Relaxed structures from a DFT study of vanadium (V, which isn't a vacancy) on Be's site in BeO (P63mc)

They can include metastable forms and reference structures, such as a clean host or a free molecule. Learned potentials proposed many of the starting structures, and made any amorphous part.

A periodic cell (Be51O52V, charge -4, net moment 3 μB), relaxed in DD-RSH-CAM:
104
Lattice="6.7271 6.991 0 -2.6908 9.3213 0 4.0363 2.3303 8.741" pbc="T T T"
Be 5.441 6.27 0.011
Be -1.535 8.844 0.035
V 0.058 1.497 0.07
Be -0.445 10.96 0.1
Be 1.315 3.366 0.151
O 4.042 3.872 1.659
O 0.031 6.189 1.663
O 2.7 6.21 1.66
O 5.354 6.196 1.704
O 1.362 8.518 1.668
O 4.008 8.536 1.651
Be -1.452 10.078 1.74
O 2.732 10.862 1.656
O 5.389 10.906 1.651
O 4.026 13.199 1.653
O 1.365 3.899 1.756
O -1.298 8.39 1.84
O 0.118 10.856 1.767
O 6.579 8.597 2.084
Be 2.691 3.049 2.205
Be 1.359 5.425 2.166
Be 4.032 5.419 2.176
Be 0.021 7.735 2.217
Be 2.686 7.759 2.169
Be 1.364 10.067 2.185
Be 4.071 10.089 2.161
Be 2.692 12.416 2.162
Be 5.4 12.444 2.163
Be 4.054 14.767 2.211
Be 5.336 7.752 2.275
Be 6.731 10.108 2.261
O 4.021 5.424 3.838
O 1.354 5.455 3.844
O 2.694 7.768 3.836
O 1.37 10.061 3.838
O 4.064 10.085 3.813
O 2.694 12.419 3.817
O 5.396 12.439 3.814
O 2.691 3.108 3.866
O 0.039 7.746 3.885
O 5.315 7.733 3.926
O 6.722 10.164 3.922
O 4.016 14.764 3.852
O 8.079 7.759 3.999
Be 6.747 8.534 4.342
Be 2.698 10.833 4.321
Be 4.065 13.23 4.327
Be 1.341 3.903 4.38
Be 4.02 3.88 4.365
Be 2.685 6.223 4.362
Be 5.376 6.207 4.399
Be 1.353 8.534 4.385
Be 4.03 8.539 4.41
Be -0.018 10.841 4.356
Be 5.381 10.892 4.396
Be 6.739 13.21 4.387
Be 5.395 15.564 4.364
O 2.686 10.813 5.899
O 4.104 13.249 5.899
O 4.024 3.904 5.983
O 2.67 6.247 5.979
O 5.406 6.222 6.004
O 1.348 8.539 6.02
O 9.44 8.54 6.001
O 4.018 8.553 6.032
O 6.728 8.569 6.039
O 5.358 10.886 6.019
O 8.054 10.913 5.999
O 6.741 13.209 6.019
O 5.41 15.533 6.029
Be 2.767 12.407 6.338
Be 2.645 3.09 6.525
Be 4.043 5.51 6.537
Be 1.353 10.107 6.54
Be 2.692 7.789 6.577
Be 5.394 7.786 6.615
Be 8.079 7.774 6.56
Be 4.014 10.123 6.614
Be 6.708 10.106 6.573
Be 5.372 12.433 6.608
Be 8.077 12.444 6.562
Be 4.063 14.765 6.556
Be 6.729 14.759 6.566
O 3.025 12.259 7.758
O 6.814 5.469 8.14
O 3.981 5.757 8.055
O 9.133 9.982 8.061
O 8.072 7.74 8.211
O 2.662 7.835 8.209
O 5.404 7.905 8.176
O 4.068 10.077 8.21
O 6.7 10.113 8.207
O 5.534 12.37 8.175
O 8.104 12.452 8.198
O 6.752 14.757 8.208
O 8.049 17.068 8.157
Be 6.717 8.541 8.705
Be 4.086 8.581 8.718
Be 5.351 10.888 8.713
Be 8.03 10.867 8.705
Be 6.727 13.188 8.724
Be 9.431 13.273 8.714
Be 5.375 15.53 8.718
Be 8.077 15.575 8.728

A periodic cell (Be51O52V, charge -5, net moment 2 μB), relaxed in DD-RSH-CAM:
104
Lattice="6.7271 6.991 0 -2.6908 9.3213 0 4.0363 2.3303 8.741" pbc="T T T"
Be -1.628 8.936 0.138
V 0.041 1.528 0.217
Be 1.28 3.391 0.16
Be 5.802 6.515 0.151
Be -0.494 10.951 0.164
O 5.403 10.897 1.642
O 4.05 3.862 1.664
O 0.027 6.193 1.669
O 2.705 6.22 1.67
O 1.37 8.52 1.675
O 4.028 8.528 1.654
O 2.75 10.853 1.66
O 4.035 13.189 1.657
O 1.41 3.952 1.773
O 5.342 6.155 1.757
O -1.28 8.402 1.823
Be -1.391 10.1 1.812
O 0.161 10.876 1.808
Be 2.717 3.068 2.219
Be 4.025 5.402 2.167
Be 1.373 5.457 2.178
Be 0.031 7.735 2.213
Be 2.696 7.757 2.167
Be 1.391 10.067 2.201
Be 4.086 10.08 2.163
Be 6.784 10.125 2.177
Be 2.698 12.412 2.162
Be 5.404 12.438 2.162
Be 4.062 14.762 2.212
Be 5.333 7.702 2.252
O 6.623 8.567 2.257
O 4.013 5.406 3.849
O 2.693 7.763 3.838
O 4.073 10.078 3.817
O 2.697 12.407 3.821
O 5.394 12.436 3.816
O 2.693 3.101 3.878
O 1.353 5.465 3.851
O 0.037 7.74 3.884
O 5.279 7.696 3.92
O 1.387 10.052 3.854
O 6.737 10.201 3.901
O 4.028 14.751 3.857
O 8.112 7.734 3.99
Be 6.742 8.531 3.977
Be 2.707 10.827 4.341
Be 4.063 13.216 4.338
Be 1.344 3.905 4.386
Be 4.02 3.869 4.374
Be 2.684 6.216 4.363
Be 5.374 6.189 4.404
Be 1.355 8.525 4.391
Be 4.03 8.526 4.417
Be -0.012 10.834 4.383
Be 5.396 10.883 4.396
Be 6.737 13.206 4.39
Be 5.395 15.551 4.39
O 2.689 10.811 5.921
O 4.091 13.22 5.912
O 4.026 3.888 5.981
O 2.662 6.237 5.972
O 5.403 6.2 6.005
O 1.339 8.52 6.017
O 4.008 8.538 6.029
O 9.436 8.528 6.007
O 5.358 10.878 6.013
O 8.05 10.907 5.995
O 6.732 13.199 6.017
O 5.396 15.501 6.03
O 6.714 8.559 6.072
Be 2.75 12.392 6.382
Be 2.642 3.077 6.528
Be 4.036 5.484 6.52
Be 2.686 7.777 6.579
Be 5.412 7.783 6.614
Be 8.033 7.771 6.593
Be 1.336 10.092 6.566
Be 4.02 10.104 6.619
Be 6.706 10.065 6.565
Be 5.369 12.413 6.612
Be 8.07 12.43 6.556
Be 4.049 14.738 6.575
Be 6.716 14.749 6.575
O 2.973 12.288 7.814
O 3.961 5.715 8.024
O 9.138 10.011 8.043
O 8.043 17.012 8.143
O 6.773 5.41 8.162
O 7.953 7.67 8.175
O 2.652 7.812 8.208
O 5.369 7.86 8.191
O 4.11 10.051 8.19
O 6.701 10.098 8.213
O 5.532 12.351 8.174
O 8.09 12.446 8.19
O 6.729 14.732 8.211
Be 6.714 8.503 8.679
Be 4.078 8.574 8.709
Be 8.034 10.85 8.691
Be 5.359 10.87 8.703
Be 6.719 13.174 8.72
Be 9.424 13.247 8.695
Be 5.338 15.531 8.702
Be 8.056 15.563 8.72

A periodic cell (Be51O52V, charge -4, net moment 5 μB), relaxed in DD-RSH-CAM:
104
Lattice="6.7271 6.991 0 -2.6908 9.3213 0 4.0363 2.3303 8.741" pbc="T T T"
Be -0.414 11.012 0.12
Be 1.269 3.407 0.17
O 1.38 3.94 1.748
O 4.038 3.872 1.669
O 0.002 6.227 1.665
O 2.696 6.228 1.668
O 5.347 6.177 1.684
O -1.316 8.519 1.651
O 1.343 8.538 1.661
O 3.982 8.551 1.69
O 0.113 10.87 1.738
O 2.726 10.877 1.658
O 5.372 10.933 1.683
O 4.033 13.226 1.655
Be -1.411 10.221 1.798
Be 6.738 10.079 2.137
Be 2.696 3.087 2.224
Be 4.023 5.426 2.185
Be 1.351 5.461 2.174
Be -0.003 7.785 2.183
Be 2.677 7.772 2.185
Be 5.367 7.771 2.165
Be 1.378 10.083 2.185
Be 4.065 10.099 2.184
Be 2.698 12.428 2.173
Be 5.389 12.453 2.186
Be 4.046 14.8 2.174
O 6.717 8.528 2.405
O 4.017 5.416 3.839
O 1.347 5.474 3.834
O 0.007 7.763 3.846
O 2.665 7.774 3.841
O 1.384 10.076 3.837
O 4.058 10.096 3.838
O 2.7 12.426 3.824
O 5.381 12.459 3.834
O 4.04 14.776 3.823
O 2.693 3.103 3.865
O 5.259 7.708 3.921
O 6.72 10.22 3.929
O 8.146 7.721 4.038
Be 6.757 8.529 3.995
Be 2.708 10.847 4.342
Be 4.054 13.235 4.346
Be 1.325 3.914 4.377
Be 4.028 3.877 4.37
Be 2.677 6.229 4.353
Be 5.377 6.221 4.385
Be 1.34 8.54 4.375
Be 4.024 8.53 4.407
Be 0.002 10.836 4.383
Be 5.393 10.893 4.404
Be 6.729 13.219 4.372
Be 5.396 15.557 4.405
O 2.693 10.825 5.942
O 4.072 13.227 5.947
O 4.045 3.886 5.984
O 2.667 6.242 5.961
O 5.424 6.215 5.988
O 1.338 8.533 6.018
O 4.015 8.546 6.039
O 5.357 10.882 6.038
O 8.061 10.918 5.988
O 6.732 13.215 6.007
O 6.767 17.843 6.002
O 6.741 8.563 6.111
O 5.396 15.507 6.054
Be 2.759 12.39 6.449
Be 2.641 3.077 6.489
Be 4.053 5.515 6.493
Be 1.348 10.091 6.54
Be 8.074 12.44 6.545
Be 2.693 7.769 6.582
Be 5.424 7.794 6.614
Be 8.057 7.778 6.553
Be 4.032 10.092 6.584
Be 6.727 10.081 6.577
Be 5.384 12.426 6.607
Be 4.045 14.756 6.567
Be 6.723 14.753 6.573
O 2.999 12.215 7.926
O 4.015 5.788 7.988
O 9.104 9.916 7.994
O 6.771 5.441 8.173
O 8.067 7.707 8.228
O 2.654 7.815 8.215
O 5.397 7.898 8.198
O 4.039 10.062 8.214
O 6.703 10.124 8.233
O 5.522 12.379 8.176
O 8.085 12.46 8.172
O 6.736 14.752 8.216
O 8.063 17.057 8.169
V 4.003 3.853 8.732
Be 4.07 8.537 8.72
Be 6.714 8.552 8.706
Be 9.423 8.567 8.728
Be 2.676 10.901 8.703
Be 5.383 10.896 8.714
Be 8.107 10.884 8.734
Be 6.732 13.183 8.721
Be 9.444 13.177 8.735
Be 5.361 15.516 8.735
Be 8.07 15.544 8.733

A periodic cell (Be51O52V, charge -3, atomic moments summing to 3.2 μB), relaxed in r2SCAN:
104
Lattice="6.7271 6.991 0 -2.6908 9.3213 0 4.0363 2.3303 8.741" pbc="T T T"
Be -0.387 11.01 0.127
V 0.061 1.492 0.163
Be 1.294 3.399 0.155
O 4.032 13.221 1.647
O 4.04 3.876 1.655
O 0.007 6.218 1.653
O 2.7 6.223 1.654
O 5.351 6.197 1.682
O -1.319 8.517 1.679
O 1.351 8.537 1.652
O 4.013 8.542 1.659
O 2.734 10.875 1.652
O 5.39 10.907 1.66
O 1.364 3.929 1.753
O 0.105 10.866 1.756
O 6.616 8.573 2.121
Be -1.368 10.16 2.089
Be 2.695 3.092 2.207
Be 4.024 5.422 2.178
Be 1.352 5.457 2.167
Be 0.007 7.77 2.174
Be 2.686 7.771 2.167
Be 1.389 10.085 2.176
Be 4.071 10.095 2.169
Be 6.73 10.119 2.243
Be 2.697 12.427 2.167
Be 5.391 12.445 2.167
Be 4.043 14.789 2.172
Be 5.327 7.752 2.262
O 4.027 5.424 3.838
O 1.346 5.466 3.834
O 0.008 7.765 3.836
O 2.684 7.774 3.828
O 1.375 10.076 3.83
O 4.057 10.092 3.826
O 2.696 12.428 3.82
O 5.384 12.442 3.821
O 4.037 14.772 3.819
O 2.696 3.111 3.861
O 5.313 7.734 3.925
O 8.103 7.754 3.887
O 6.721 10.165 3.918
Be 6.729 8.545 4.33
Be 2.703 10.852 4.336
Be 4.054 13.226 4.342
Be 1.34 3.914 4.374
Be 4.034 3.88 4.378
Be 2.683 6.226 4.354
Be 5.379 6.207 4.388
Be 1.346 8.538 4.366
Be 4.022 8.542 4.405
Be 0.007 10.853 4.351
Be 5.378 10.894 4.397
Be 6.726 13.214 4.371
Be 5.391 15.552 4.364
O 2.687 10.825 5.936
O 4.072 13.231 5.943
O 4.039 3.886 6.011
O 2.665 6.238 5.968
O 5.411 6.214 5.994
O 1.341 8.533 6.005
O 4.018 8.544 6.032
O 6.742 8.557 6.015
O 5.357 10.883 6.029
O 8.056 10.91 5.989
O 6.727 13.217 6.007
O 5.401 15.536 6.006
O 6.742 17.844 5.979
Be 2.752 12.395 6.449
Be 2.652 3.088 6.512
Be 4.04 5.494 6.526
Be 1.346 10.093 6.53
Be 8.072 12.441 6.55
Be 2.687 7.769 6.573
Be 5.394 7.766 6.604
Be 8.078 7.769 6.559
Be 4.022 10.098 6.587
Be 6.719 10.106 6.564
Be 5.372 12.439 6.609
Be 4.051 14.761 6.555
Be 6.725 14.759 6.561
O 2.979 12.221 7.927
O 3.99 5.738 8.036
O 9.149 9.956 8.035
O 6.802 5.458 8.146
O 8.069 7.732 8.205
O 2.656 7.817 8.208
O 5.403 7.881 8.177
O 4.037 10.065 8.214
O 6.699 10.11 8.201
O 5.498 12.39 8.188
O 8.089 12.447 8.182
O 6.74 14.758 8.205
O 8.058 17.063 8.161
Be 4.072 8.535 8.716
Be 6.714 8.539 8.711
Be 9.436 8.576 8.732
Be 2.656 10.915 8.725
Be 5.369 10.895 8.713
Be 8.075 10.873 8.712
Be 6.728 13.19 8.721
Be 9.431 13.222 8.721
Be 5.371 15.526 8.721
Be 8.067 15.55 8.725
